Relaxed structures from a DFT study of interstitial N in BeO (P63mc)

They can include metastable forms and reference structures, such as a clean host or a free molecule. Learned potentials proposed many of the starting structures, and made any amorphous part.

A periodic cell (Be52NO52, charge +1, net moment 2 μB), relaxed in HSE06:
105
Lattice="6.7271 6.991 0 -2.6908 9.3213 0 4.0363 2.3303 8.741" pbc="T T T"
N 5.395 6.669 1.286
O 3.994 3.807 1.65
O 1.37 3.911 1.645
O 0.021 6.221 1.646
O 1.363 8.538 1.645
O 4.023 8.632 1.632
O 6.771 8.625 1.634
O -0.006 10.844 1.644
O 2.684 10.883 1.646
O 5.41 10.874 1.64
O 4.099 13.128 1.649
O 2.73 6.209 1.658
O -1.356 8.52 1.664
O 5.396 5.669 1.983
Be 2.665 3.05 2.18
Be 1.344 5.456 2.182
Be 0.042 7.77 2.185
Be 2.712 7.786 2.188
Be 5.394 8.113 2.233
Be -1.341 10.094 2.188
Be 1.35 10.091 2.178
Be 4.027 10.162 2.179
Be 6.768 10.156 2.178
Be 2.697 12.399 2.184
Be 5.433 12.386 2.186
Be 3.82 5.242 2.317
Be 4.275 14.554 2.323
O 2.693 3.099 3.834
O 1.354 5.451 3.826
O 0.023 7.774 3.831
O 2.711 7.775 3.83
O 5.396 7.782 3.803
O 8.078 7.762 3.837
O 1.357 10.104 3.83
O 4.051 10.109 3.826
O 6.738 10.107 3.822
O 2.705 12.434 3.829
O 5.404 12.424 3.837
O 4.001 5.416 3.89
O 4.096 14.728 3.898
Be 1.347 3.899 4.354
Be 4.049 3.862 4.388
Be 2.679 6.231 4.396
Be 5.396 6.21 4.376
Be 1.364 8.551 4.362
Be 4.037 8.56 4.377
Be 6.75 8.561 4.37
Be 0.009 10.872 4.359
Be 2.705 10.878 4.364
Be 5.396 10.879 4.375
Be 4.058 13.174 4.409
Be 6.739 13.213 4.374
Be 5.42 15.538 4.396
O 4.066 3.899 6.002
O 2.697 6.233 6.024
O 5.398 6.234 6.008
O 1.359 8.549 6.008
O 4.053 8.556 6.015
O 6.737 8.559 6.005
O 9.426 8.56 6.024
O 2.707 10.883 6.008
O 5.394 10.882 6.02
O 8.069 10.904 5.985
O 4.048 13.201 6.035
O 6.732 13.223 6.018
O 5.4 15.543 6.024
Be 2.698 3.176 6.467
Be 4.052 5.459 6.54
Be 8.061 7.763 6.516
Be 1.381 10.092 6.507
Be 6.738 10.115 6.541
Be 8.075 12.454 6.543
Be 4.047 14.761 6.549
Be 2.707 7.782 6.551
Be 5.396 7.783 6.551
Be 4.052 10.11 6.551
Be 2.704 12.43 6.556
Be 5.396 12.434 6.56
Be 6.742 14.769 6.557
O 9.426 10.211 8.075
O 6.734 5.443 8.196
O 4.058 5.476 8.187
O 2.71 7.788 8.194
O 5.403 7.788 8.202
O 8.08 7.782 8.172
O 4.047 10.112 8.205
O 6.749 10.112 8.199
O 2.691 12.432 8.206
O 5.395 12.437 8.205
O 8.076 12.47 8.188
O 6.737 14.777 8.209
O 8.087 17.099 8.167
Be 9.431 8.63 8.325
Be 4.059 3.936 8.695
Be 5.401 6.236 8.727
Be 4.052 8.559 8.73
Be 6.745 8.561 8.728
Be 2.699 10.88 8.731
Be 5.395 10.886 8.732
Be 8.072 10.933 8.696
Be 4.044 13.205 8.73
Be 6.731 13.222 8.734
Be 9.433 13.229 8.721
Be 5.384 15.531 8.725
Be 8.091 15.533 8.726

A periodic cell (Be52NO52, net moment 1 μB), relaxed in HSE06:
105
Lattice="6.7271 6.991 0 -2.6908 9.3213 0 4.0363 2.3303 8.741" pbc="T T T"
Be 5.372 6.21 0.004
Be -1.34 8.543 0.007
Be 1.354 8.55 0
Be 4.058 8.55 0.009
Be -0.022 10.868 0.015
Be 2.69 10.873 0.004
Be 1.336 13.199 0.003
Be 4.027 13.217 0.007
O 6.734 9.08 1.211
O 1.389 3.983 1.641
O 0.016 6.209 1.646
O 5.341 10.979 1.642
O 4.014 3.841 1.653
O 5.317 6.108 1.657
O 2.701 6.236 1.655
O -1.287 8.436 1.658
O 1.357 8.542 1.655
O 4.051 8.535 1.669
O -0.01 10.84 1.675
O 2.694 10.864 1.654
O 4.016 13.209 1.656
N 6.728 8.038 2.005
Be 2.669 3.088 2.187
Be 3.999 5.377 2.188
Be 1.37 5.482 2.186
Be 0.037 7.722 2.195
Be 2.691 7.781 2.19
Be 1.363 10.093 2.193
Be 4.052 10.105 2.188
Be 6.727 10.345 2.154
Be 2.684 12.416 2.187
Be 5.363 12.48 2.189
Be 4.029 14.737 2.19
Be 5.225 7.595 2.311
Be -1.191 9.915 2.321
O 2.683 3.088 3.841
O 1.342 5.434 3.836
O 4.019 5.413 3.843
O 2.681 7.771 3.839
O 1.361 10.092 3.844
O 4.045 10.095 3.84
O 6.728 10.09 3.787
O 2.689 12.421 3.839
O 5.383 12.433 3.842
O 4.038 14.754 3.843
O 0.012 7.747 3.853
O 5.314 7.723 3.932
O 8.139 7.712 3.944
Be 1.346 3.876 4.361
Be 4.027 3.868 4.368
Be 2.678 6.217 4.36
Be 5.375 6.183 4.396
Be 1.343 8.541 4.382
Be 4.012 8.545 4.404
Be 6.729 8.514 4.351
Be 0.026 10.863 4.408
Be 2.699 10.868 4.37
Be 5.383 10.871 4.366
Be 4.035 13.2 4.372
Be 6.731 13.195 4.383
Be 5.395 15.495 4.421
O 4.034 3.888 6.019
O 2.669 6.237 5.99
O 5.402 6.215 6.013
O 9.431 8.546 6.042
O 1.337 8.552 6.03
O 4.024 8.556 6.039
O 6.733 8.553 6.012
O 2.694 10.872 6.018
O 5.387 10.875 6.016
O 8.069 10.878 6.007
O 4.039 13.2 6.018
O 6.725 13.202 6.032
O 5.382 15.514 6.055
Be 2.678 3.103 6.539
Be 4.03 5.491 6.479
Be 5.386 7.78 6.542
Be 2.702 12.419 6.535
Be 2.68 7.783 6.559
Be 8.073 7.763 6.554
Be 1.35 10.101 6.571
Be 4.04 10.104 6.561
Be 6.732 10.101 6.553
Be 5.383 12.427 6.562
Be 8.072 12.431 6.551
Be 4.033 14.746 6.57
Be 6.73 14.753 6.575
O 4.031 5.568 8.059
O 6.714 5.432 8.217
O 2.68 7.804 8.201
O 5.396 7.802 8.19
O 8.066 7.765 8.203
O 4.045 10.111 8.203
O 6.74 10.111 8.206
O 9.416 10.101 8.179
O 2.689 12.427 8.176
O 5.377 12.433 8.214
O 8.08 12.435 8.207
O 6.725 14.758 8.22
O 8.071 17.099 8.22
Be 4.035 3.994 8.464
Be 5.386 6.256 8.71
Be 4.042 8.56 8.731
Be 6.735 8.561 8.739
Be 9.41 13.249 8.712

A periodic cell (Be52NO52, charge -1), relaxed in HSE06:
105
Lattice="6.7271 6.991 0 -2.6908 9.3213 0 4.0363 2.3303 8.741" pbc="T T T"
Be 5.371 6.206 0.011
Be -1.339 8.541 0.013
Be 1.357 8.548 0.007
Be 4.06 8.547 0.016
Be -0.028 10.866 0.021
Be 2.69 10.871 0.009
Be 1.335 13.199 0.01
Be 4.028 13.219 0.016
O 6.731 9.11 1.183
O 1.405 3.991 1.643
O -1.277 8.43 1.649
O 5.325 10.994 1.64
O 4.014 3.836 1.66
O 5.31 6.105 1.651
O 0.016 6.208 1.654
O 2.702 6.24 1.659
O 1.358 8.543 1.662
O 4.048 8.541 1.667
O -0.002 10.84 1.669
O 2.694 10.865 1.657
O 4.013 13.219 1.663
Be 6.726 10.33 2.112
Be 2.663 3.083 2.189
Be 4 5.38 2.189
Be 1.374 5.481 2.192
Be 0.036 7.724 2.2
Be 2.7 7.782 2.193
N 6.731 8.143 2.167
Be 1.359 10.094 2.198
Be 4.059 10.102 2.191
Be 2.684 12.419 2.189
Be 5.359 12.485 2.196
Be 4.028 14.769 2.185
Be 5.26 7.602 2.29
Be -1.223 9.92 2.297
O 2.679 3.079 3.844
O 1.346 5.44 3.843
O 4.013 5.399 3.847
O 2.671 7.772 3.844
Be 6.727 8.513 3.791
O 1.372 10.092 3.849
O 4.049 10.094 3.844
O 6.725 10.166 3.781
O 2.692 12.42 3.841
O 5.375 12.443 3.849
O 4.037 14.758 3.843
O 0.016 7.737 3.858
O 5.259 7.685 3.937
O 8.191 7.673 3.948
Be 1.338 3.875 4.367
Be 4.021 3.861 4.37
Be 2.679 6.218 4.36
Be 5.371 6.185 4.405
Be 1.34 8.539 4.383
Be 4.016 8.535 4.411
Be 0.021 10.85 4.417
Be 2.705 10.865 4.374
Be 5.391 10.873 4.374
Be 4.034 13.209 4.375
Be 6.731 13.194 4.385
Be 5.397 15.498 4.432
O 4.033 3.883 6.018
O 2.667 6.236 5.99
O 5.404 6.205 6.02
O 1.336 8.549 6.035
O 9.435 8.543 6.05
O 4.02 8.556 6.046
O 2.696 10.869 6.021
O 5.384 10.877 6.024
O 8.073 10.88 6.013
O 4.038 13.197 6.023
O 6.727 13.2 6.036
O 6.735 8.554 6.108
O 5.383 15.504 6.067
Be 2.675 3.097 6.545
Be 4.032 5.489 6.482
Be 5.417 7.792 6.533
Be 8.043 7.777 6.547
Be 2.699 12.417 6.539
Be 2.685 7.781 6.563
Be 1.347 10.1 6.573
Be 4.046 10.099 6.564
Be 6.733 10.068 6.551
Be 5.384 12.421 6.566
Be 8.073 12.424 6.555
Be 4.033 14.748 6.574
Be 6.727 14.753 6.58
O 4.027 5.571 8.05
O 6.714 5.428 8.221
O 2.676 7.804 8.206
O 5.386 7.795 8.209
O 8.073 7.753 8.221
O 4.049 10.108 8.207
O 6.74 10.12 8.227
O 9.412 10.091 8.18
O 2.692 12.417 8.174
O 5.377 12.432 8.218
O 8.079 12.435 8.21
O 6.727 14.755 8.226
O 8.074 17.095 8.22
Be 4.032 3.979 8.502
Be 5.379 6.25 8.715
Be 4.045 8.555 8.737
Be 6.735 8.557 8.73
Be 9.414 13.243 8.716

A periodic cell (Be52NO52, charge -2, net moment 1 μB), relaxed in HSE06:
105
Lattice="6.7271 6.991 0 -2.6908 9.3213 0 4.0363 2.3303 8.741" pbc="T T T"
Be 1.355 8.525 0.023
Be 4.065 8.532 0.017
Be 0.001 10.886 0.011
Be 2.69 10.871 0.008
Be 5.402 10.879 0.007
Be 5.518 6.229 0.144
Be -1.371 8.604 0.119
Be 0.031 1.337 0.191
N 4.198 16.027 1.345
O -0.649 8.709 1.545
O 0.028 10.957 1.638
O 3.969 13.241 1.639
O 3.977 3.848 1.66
O 1.345 3.954 1.659
O 4.97 6.119 1.734
O -0.014 6.216 1.651
O 2.584 6.21 1.658
O 1.57 8.536 1.665
O 4.116 8.559 1.651
O 6.707 8.866 1.709
O 2.698 10.885 1.653
O 5.342 10.982 1.662
Be -1.395 10.041 2.129
Be 2.649 3.103 2.184
Be 3.813 5.351 2.247
Be 1.298 5.456 2.191
Be 0.217 7.729 2.216
Be 5.534 7.723 2.154
Be 2.816 7.751 2.186
Be 1.339 10.089 2.157
Be 4.058 10.105 2.172
Be 6.704 10.268 2.218
Be 2.65 12.427 2.175
Be 5.329 12.511 2.178
Be 3.716 14.787 2.176
O 5.402 7.76 3.841
O 8.063 7.758 3.824
O 1.341 10.089 3.825
O 4.04 10.101 3.834
O 2.667 12.425 3.835
O 5.359 12.455 3.842
O 3.993 14.75 3.831
O 2.662 3.102 3.851
O 1.324 5.444 3.861
O 3.968 5.401 3.898
O 0.029 7.746 3.856
O 2.725 7.752 3.851
O 6.716 10.153 3.881
Be 6.732 8.555 4.347
Be 5.368 15.53 4.323
Be 1.336 3.893 4.4
Be 4.006 3.864 4.402
Be 2.67 6.211 4.409
Be 5.35 6.21 4.368
Be 1.364 8.535 4.362
Be 4.06 8.538 4.359
Be -0.02 10.86 4.351
Be 2.684 10.869 4.361
Be 5.369 10.896 4.384
Be 4.012 13.214 4.367
Be 6.714 13.205 4.391
O 4.028 3.872 6.034
O 2.675 6.213 6.043
O 5.372 6.212 6.016
O 1.347 8.52 5.992
O 4.038 8.536 6.006
O 6.727 8.549 6.012
O 9.41 8.539 5.999
O 2.692 10.871 5.997
O 5.38 10.883 6.024
O 8.076 10.878 6.042
O 4.036 13.208 6.01
O 6.719 13.196 6.036
O 5.377 15.528 5.997
Be 1.341 10.079 6.529
Be 6.717 14.758 6.549
Be 2.697 3.089 6.587
Be 4.031 5.428 6.599
Be 2.691 7.768 6.561
Be 5.383 7.767 6.554
Be 8.076 7.763 6.569
Be 4.035 10.092 6.562
Be 6.73 10.093 6.567
Be 2.69 12.428 6.563
Be 5.371 12.425 6.573
Be 8.07 12.425 6.584
Be 4.029 14.762 6.551
O 8.068 17.003 8.098
O 6.721 5.447 8.189
O 4.032 5.481 8.198
O 8.056 7.747 8.191
O 2.686 7.77 8.201
O 5.381 7.769 8.191
O 4.08 10.065 8.158
O 6.75 10.089 8.203
O 9.413 10.085 8.208
O 5.39 12.421 8.214
O 8.075 12.429 8.22
O 2.737 12.462 8.156
O 6.709 14.743 8.198
Be 5.357 6.213 8.735
Be 6.737 8.529 8.74
Be 4.037 8.56 8.724
Be 5.362 15.548 8.739
Be 8.059 15.542 8.714

A periodic cell (Be52NO52, charge -3), relaxed in HSE06:
105
Lattice="6.7271 6.991 0 -2.6908 9.3213 0 4.0363 2.3303 8.741" pbc="T T T"
Be 1.363 8.511 0.005
Be 4.066 8.538 0
Be 2.688 10.877 0.004
Be 5.405 10.911 0.005
Be 0.007 1.315 0.289
Be 5.585 6.336 0.284
Be -1.542 8.655 0.287
N 6.73 6.982 1.33
O 4.104 8.556 1.639
O -0.023 10.817 1.641
O 2.692 10.879 1.65
O 3.995 13.258 1.637
O 3.92 3.723 1.659
O 1.373 3.953 1.656
O 4.986 5.833 1.662
O 0.044 6.158 1.658
O 2.616 6.205 1.657
O -0.797 8.408 1.66
O 1.554 8.527 1.66
O 6.582 9.083 1.66
O 5.298 11.058 1.66
Be 5.631 7.93 2.12
Be -1.323 9.802 2.119
Be 3.762 14.884 2.122
Be 2.604 3.005 2.176
Be 3.802 5.254 2.229
Be 1.344 5.438 2.186
Be 0.283 7.659 2.231
Be 2.829 7.744 2.175
Be 1.354 10.065 2.159
Be 4.062 10.122 2.162
Be 6.684 10.395 2.232
Be 2.656 12.441 2.161
Be 5.336 12.556 2.176
O 8.071 7.735 3.816
O 2.739 7.756 3.849
O 5.411 7.781 3.813
O 1.352 10.087 3.83
O 4.046 10.109 3.832
O 2.674 12.427 3.832
O 4.01 14.773 3.814
O 2.658 3.072 3.85
O 1.345 5.439 3.863
O 3.966 5.387 3.891
O 0.079 7.732 3.892
O 6.72 10.185 3.891
O 5.369 12.479 3.852
Be 5.359 6.219 4.324
Be 6.743 8.563 4.322
Be 5.388 15.512 4.323
Be 1.347 3.892 4.402
Be 4.008 3.856 4.399
Be 2.685 6.212 4.402
Be 1.385 8.538 4.386
Be 4.075 8.544 4.351
Be -0.02 10.841 4.362
Be 2.692 10.873 4.367
Be 5.37 10.915 4.385
Be 4.014 13.235 4.352
Be 6.735 13.202 4.401
O 4.03 3.873 6.027
O 2.675 6.226 6.031
O 5.382 6.218 5.987
O 1.353 8.542 6.018
O 4.043 8.544 5.998
O 9.413 8.529 6.006
O 6.728 8.557 5.986
O 2.695 10.872 6.005
O 5.384 10.893 6.018
O 8.078 10.889 6.032
O 4.033 13.208 6.002
O 6.726 13.199 6.043
O 5.382 15.514 5.989
Be 5.388 7.769 6.541
Be 4.026 14.757 6.543
Be 2.692 3.091 6.588
Be 4.036 5.445 6.586
Be 2.698 7.782 6.567
Be 8.064 7.755 6.57
Be 1.347 10.102 6.58
Be 4.045 10.099 6.585
Be 6.735 10.095 6.558
Be 2.686 12.424 6.58
Be 5.372 12.43 6.569
Be 8.078 12.433 6.585
Be 6.722 14.765 6.56
O 7.971 7.694 8.145
O 6.702 5.413 8.181
O 4.027 5.553 8.158
O 2.687 7.804 8.194
O 5.384 7.768 8.174
O 4.141 10.049 8.156
O 6.757 10.089 8.19
O 9.378 10.114 8.166
O 5.393 12.42 8.207
O 8.075 12.446 8.217
O 2.733 12.451 8.16
O 6.711 14.752 8.203
O 8.077 17.044 8.16
Be 5.354 6.216 8.722
Be 6.742 8.516 8.723
Be 4.056 8.571 8.728
Be 4.017 13.183 8.739
Be 5.339 15.536 8.738
Be 8.059 15.565 8.735

A periodic cell (Be52NO52, charge +3), relaxed in DD-RSH-CAM:
105
Lattice="6.7271 6.991 0 -2.6908 9.3213 0 4.0363 2.3303 8.741" pbc="T T T"
O 6.729 8.702 1.371
O 4.024 3.845 1.665
O 1.348 3.891 1.672
O 0.006 6.184 1.656
O 2.706 6.228 1.672
O 5.333 6.204 1.667
O -1.31 8.532 1.661
O 3.997 8.527 1.672
O 1.307 8.556 1.661
O 0.04 10.847 1.679
O 2.738 10.882 1.66
O 5.396 10.891 1.665
O 4.024 13.227 1.663
N 6.731 7.877 2.03
Be 2.699 3.085 2.222
Be 3.972 5.327 2.198
Be 1.387 5.477 2.188
Be 0.044 7.665 2.194
Be 2.591 7.793 2.18
Be 1.46 10.122 2.179
Be 4.05 10.103 2.216
Be 2.697 12.425 2.201
Be 5.338 12.478 2.188
Be 4.026 14.724 2.222
Be 4.765 7.448 2.439
Be -0.725 9.763 2.446
Be 6.731 10.617 2.38
O 1.345 5.434 3.831
O 4.037 5.434 3.849
O -0.001 7.769 3.831
O 2.693 7.77 3.825
O 1.344 10.092 3.827
O 6.729 10.104 3.839
O 5.385 12.423 3.833
O 4.04 14.759 3.844
O 2.702 3.112 3.877
O 5.335 7.756 3.856
O 8.121 7.753 3.861
O 4.038 10.101 3.852
O 2.687 12.431 3.863
Be 1.368 3.902 4.409
Be 4.048 3.881 4.383
Be 2.674 6.223 4.38
Be 5.401 6.175 4.418
Be 1.345 8.543 4.394
Be 3.99 8.585 4.436
Be 6.728 8.561 4.421
Be 0.047 10.9 4.428
Be 2.693 10.872 4.378
Be 5.349 10.888 4.42
Be 4.045 13.196 4.38
Be 6.727 13.197 4.391
Be 5.377 15.483 4.434
O 2.678 6.232 6.006
O 5.398 6.225 6.019
O 1.343 8.549 6.026
O 4.032 8.547 6.041
O 6.729 8.546 6.016
O 9.416 8.533 6.032
O 2.694 10.859 6.015
O 5.377 10.875 6.036
O 8.058 10.88 6.021
O 4.058 13.204 6.014
O 6.732 13.207 6.025
O 5.38 15.525 6.04
O 4.038 3.884 6.142
Be 4.032 5.55 6.5
Be 9.329 10.053 6.517
Be 2.787 12.375 6.503
Be 8.067 7.748 6.569
Be 2.677 7.78 6.568
Be 5.384 7.778 6.567
Be 1.35 10.086 6.566
Be 4.039 10.091 6.572
Be 6.713 10.105 6.567
Be 5.402 12.431 6.567
Be 8.066 12.44 6.563
Be 4.046 14.749 6.573
Be 6.734 14.754 6.573
Be 4.04 3.899 7.912
O 4.039 5.471 8.135
O 6.721 5.427 8.223
O 2.686 7.771 8.216
O 5.391 7.768 8.211
O 8.068 7.761 8.214
O 4.038 10.094 8.216
O 6.725 10.097 8.211
O 9.409 10.094 8.17
O 2.703 12.423 8.167
O 5.389 12.431 8.218
O 8.085 12.423 8.218
O 6.728 14.758 8.218
O 8.07 17.099 8.224
Be 5.388 6.22 8.714
Be 4.038 8.534 8.723
Be 6.73 8.546 8.729
Be 9.403 8.533 8.701
Be 2.701 10.865 8.697
Be 5.377 10.879 8.721
Be 8.059 10.877 8.72
Be 4.052 13.202 8.722
Be 6.742 13.209 8.734
Be 9.416 13.215 8.712
Be 5.382 15.52 8.736
Be 8.065 15.536 8.735

A periodic cell (Be52NO52, charge +2, net moment 1 μB), relaxed in DD-RSH-CAM:
105
Lattice="6.7271 6.991 0 -2.6908 9.3213 0 4.0363 2.3303 8.741" pbc="T T T"
Be 2.698 6.215 0
Be 1.348 8.541 0.001
Be 2.695 10.87 0.009
Be 1.343 13.185 0.007
Be 4.026 13.2 0.004
O 6.722 8.974 1.286
O 4.014 3.84 1.67
O 1.358 3.932 1.67
O 5.334 6.145 1.667
O 0.011 6.194 1.661
O 2.707 6.222 1.667
O -1.307 8.476 1.664
O 1.345 8.536 1.665
O 4.046 8.522 1.675
O -0.005 10.837 1.684
O 2.71 10.86 1.669
O 5.379 10.93 1.665
O 4.015 13.205 1.665
N 6.73 8.069 1.934
Be 2.689 3.086 2.219
Be 3.995 5.354 2.199
Be 1.386 5.49 2.193
Be 0.041 7.7 2.198
Be 2.655 7.774 2.196
Be 1.4 10.088 2.196
Be 4.045 10.101 2.213
Be 2.684 12.41 2.202
Be 5.345 12.487 2.194
Be 4.027 14.717 2.21
Be 5.036 7.523 2.358
Be -1.004 9.846 2.366
Be 6.729 10.592 2.351
O 1.344 5.43 3.839
O 0.005 7.753 3.846
O 2.689 7.766 3.84
O 1.352 10.087 3.842
O 6.728 10.106 3.833
O 5.385 12.422 3.842
O 4.041 14.75 3.847
O 2.694 3.094 3.873
O 4.033 5.413 3.862
O 5.346 7.739 3.886
O 8.111 7.732 3.894
O 4.043 10.091 3.851
O 2.686 12.421 3.864
Be 1.365 3.893 4.403
Be 4.04 3.868 4.383
Be 2.679 6.218 4.373
Be 5.393 6.173 4.408
Be 1.343 8.536 4.392
Be 6.73 8.534 4.418
Be 4.006 8.555 4.419
Be 0.033 10.865 4.415
Be 2.694 10.86 4.378
Be 5.354 10.882 4.415
Be 4.043 13.195 4.379
Be 6.729 13.198 4.395
Be 5.388 15.483 4.431
O 2.673 6.23 6.003
O 5.402 6.218 6.017
O 1.341 8.541 6.034
O 4.034 8.541 6.04
O 6.731 8.546 6.026
O 9.418 8.525 6.034
O 2.697 10.851 6.02
O 5.381 10.87 6.038
O 8.063 10.875 6.022
O 4.052 13.197 6.019
O 6.731 13.197 6.037
O 5.38 15.514 6.049
O 4.036 3.878 6.125
Be 4.032 5.539 6.483
Be 9.342 10.046 6.517
Be 2.772 12.372 6.506
Be 8.069 7.743 6.571
Be 2.68 7.779 6.565
Be 5.386 7.775 6.565
Be 1.348 10.081 6.568
Be 4.043 10.085 6.572
Be 6.719 10.1 6.573
Be 5.396 12.424 6.572
Be 8.068 12.433 6.564
Be 4.043 14.744 6.575
Be 6.731 14.747 6.578
Be 4.039 3.903 7.968
O 4.036 5.494 8.099
O 6.716 5.422 8.227
O 2.685 7.777 8.214
O 5.391 7.774 8.21
O 8.069 7.752 8.216
O 4.041 10.094 8.215
O 6.736 10.098 8.219
O 9.415 10.086 8.168
O 2.698 12.416 8.165
O 5.383 12.425 8.224
O 8.083 12.423 8.221
O 6.726 14.749 8.225
O 8.072 17.088 8.222
Be 5.391 6.232 8.711
Be 4.039 8.542 8.736
Be 9.408 8.517 8.725
Be 2.698 10.851 8.725
Be 8.076 10.873 8.733
Be 4.038 13.193 8.738
Be 9.41 13.228 8.711

A periodic cell (Be52NO52, charge +1, net moment 2 μB), relaxed in DD-RSH-CAM:
105
Lattice="6.7271 6.991 0 -2.6908 9.3213 0 4.0363 2.3303 8.741" pbc="T T T"
N 5.396 6.661 1.288
O 1.369 3.91 1.646
O 0.024 6.22 1.647
O 1.364 8.541 1.647
O 4.023 8.639 1.635
O 6.768 8.631 1.634
O -0.01 10.843 1.647
O 2.683 10.887 1.647
O 5.408 10.877 1.641
O 3.99 3.808 1.653
O 2.732 6.207 1.66
O -1.356 8.517 1.665
O 4.101 13.128 1.653
O 5.396 5.671 1.982
Be 2.666 3.05 2.181
Be 1.345 5.455 2.182
Be 0.044 7.769 2.184
Be 2.713 7.788 2.189
Be 5.393 8.123 2.23
Be -1.345 10.094 2.19
Be 1.35 10.093 2.181
Be 4.023 10.163 2.179
Be 6.769 10.156 2.177
Be 2.695 12.4 2.189
Be 5.432 12.386 2.184
Be 3.818 5.238 2.319
Be 4.277 14.551 2.327
O 2.692 3.098 3.837
O 1.353 5.45 3.826
O 0.023 7.771 3.831
O 2.711 7.775 3.831
O 5.393 7.784 3.797
O 8.079 7.764 3.838
O 1.356 10.103 3.834
O 4.049 10.113 3.828
O 6.737 10.108 3.824
O 2.706 12.433 3.832
O 5.404 12.423 3.838
O 3.999 5.413 3.889
O 4.098 14.725 3.899
Be 1.346 3.899 4.354
Be 4.048 3.862 4.389
Be 2.678 6.229 4.396
Be 5.396 6.21 4.374
Be 1.362 8.549 4.361
Be 4.036 8.562 4.375
Be 6.749 8.56 4.366
Be 0.009 10.873 4.361
Be 2.704 10.879 4.365
Be 5.397 10.88 4.375
Be 4.06 13.173 4.412
Be 6.738 13.211 4.374
Be 5.421 15.537 4.395
O 4.066 3.899 6.002
O 2.697 6.232 6.025
O 5.4 6.233 6.004
O 1.361 8.55 6.007
O 4.052 8.556 6.012
O 6.736 8.559 6.001
O 9.429 8.56 6.027
O 2.708 10.882 6.009
O 5.394 10.883 6.021
O 8.067 10.905 5.985
O 4.048 13.201 6.037
O 6.733 13.223 6.019
O 5.399 15.543 6.024
Be 2.697 3.181 6.468
Be 4.052 5.46 6.537
Be 2.707 7.781 6.55
Be 5.395 7.785 6.548
Be 8.06 7.765 6.511
Be 1.384 10.091 6.506
Be 6.738 10.115 6.541
Be 8.075 12.454 6.544
Be 4.053 10.109 6.551
Be 2.704 12.43 6.556
Be 5.397 12.434 6.561
Be 4.048 14.761 6.551
Be 6.743 14.769 6.554
O 9.427 10.208 8.07
O 6.737 5.444 8.199
O 4.06 5.475 8.184
O 2.71 7.787 8.195
O 5.406 7.788 8.199
O 8.084 7.782 8.165
O 4.046 10.111 8.205
O 6.747 10.113 8.201
O 2.691 12.432 8.208
O 5.392 12.437 8.208
O 8.077 12.467 8.191
O 6.739 14.776 8.21
O 8.085 17.1 8.164
Be 9.431 8.631 8.311
Be 4.058 3.936 8.692
Be 5.402 6.237 8.728
Be 4.054 8.559 8.73
Be 6.748 8.561 8.725
Be 2.697 10.879 8.729
Be 5.394 10.885 8.733
Be 8.073 10.93 8.694
Be 4.042 13.205 8.732
Be 6.73 13.221 8.733
Be 9.434 13.228 8.722
Be 5.386 15.531 8.724
Be 8.093 15.532 8.726

A periodic cell (Be52NO52, net moment 1 μB), relaxed in DD-RSH-CAM:
105
Lattice="6.7271 6.991 0 -2.6908 9.3213 0 4.0363 2.3303 8.741" pbc="T T T"
Be 5.374 6.209 0.005
Be -1.339 8.543 0.007
Be 1.353 8.551 0.001
Be 4.059 8.551 0.01
Be -0.022 10.867 0.014
Be 2.69 10.873 0.005
Be 1.337 13.196 0.004
Be 4.027 13.218 0.008
O 6.733 9.084 1.21
O 1.389 3.982 1.642
O 0.016 6.21 1.648
O 5.344 10.98 1.643
O 4.013 3.842 1.655
O 5.316 6.109 1.659
O 2.7 6.235 1.654
O -1.288 8.438 1.661
O 1.358 8.541 1.657
O 4.051 8.533 1.671
O -0.01 10.838 1.675
O 2.695 10.863 1.656
O 4.016 13.209 1.657
N 6.728 8.038 2
Be 6.728 10.346 2.147
Be 2.671 3.087 2.187
Be 4.001 5.378 2.188
Be 1.37 5.479 2.183
Be 0.035 7.723 2.192
Be 2.692 7.78 2.188
Be 1.363 10.093 2.191
Be 4.053 10.104 2.187
Be 2.683 12.416 2.186
Be 5.361 12.478 2.187
Be 4.027 14.734 2.191
Be 5.229 7.594 2.31
Be -1.196 9.916 2.319
O 2.683 3.088 3.841
O 1.341 5.434 3.835
O 4.019 5.413 3.845
O 2.681 7.77 3.839
O 1.36 10.091 3.843
O 4.043 10.094 3.839
O 6.727 10.09 3.785
O 2.69 12.421 3.839
O 5.383 12.431 3.841
O 4.039 14.752 3.844
O 0.013 7.747 3.852
O 5.315 7.722 3.929
O 8.139 7.71 3.94
Be 1.346 3.876 4.36
Be 4.028 3.868 4.368
Be 2.677 6.216 4.361
Be 5.376 6.184 4.396
Be 1.344 8.541 4.381
Be 4.014 8.543 4.403
Be 6.729 8.514 4.356
Be 0.024 10.861 4.407
Be 2.698 10.868 4.371
Be 5.382 10.87 4.366
Be 4.036 13.199 4.372
Be 6.731 13.196 4.381
Be 5.396 15.496 4.421
O 4.034 3.889 6.019
O 2.669 6.236 5.99
O 5.401 6.215 6.011
O 9.428 8.545 6.042
O 1.337 8.553 6.03
O 4.025 8.553 6.038
O 6.733 8.554 6.013
O 2.695 10.871 6.019
O 5.388 10.875 6.017
O 8.069 10.877 6.008
O 4.038 13.201 6.019
O 6.725 13.202 6.032
O 5.382 15.515 6.054
Be 2.679 3.102 6.54
Be 4.03 5.492 6.481
Be 5.388 7.78 6.543
Be 2.701 12.418 6.536
Be 8.071 12.431 6.55
Be 2.68 7.783 6.557
Be 8.072 7.763 6.558
Be 1.349 10.102 6.57
Be 4.041 10.103 6.56
Be 6.732 10.102 6.556
Be 5.382 12.427 6.561
Be 4.034 14.748 6.569
Be 6.729 14.754 6.573
O 4.03 5.568 8.059
O 6.714 5.432 8.217
O 2.679 7.804 8.2
O 5.394 7.802 8.191
O 8.067 7.764 8.207
O 4.046 10.111 8.203
O 6.741 10.113 8.209
O 9.418 10.104 8.18
O 2.686 12.43 8.177
O 5.378 12.433 8.214
O 8.08 12.436 8.207
O 6.725 14.757 8.218
O 8.072 17.099 8.22
Be 4.034 4 8.469
Be 5.386 6.258 8.708
Be 4.04 8.561 8.733
Be 6.735 8.561 8.738
Be 9.41 13.252 8.711
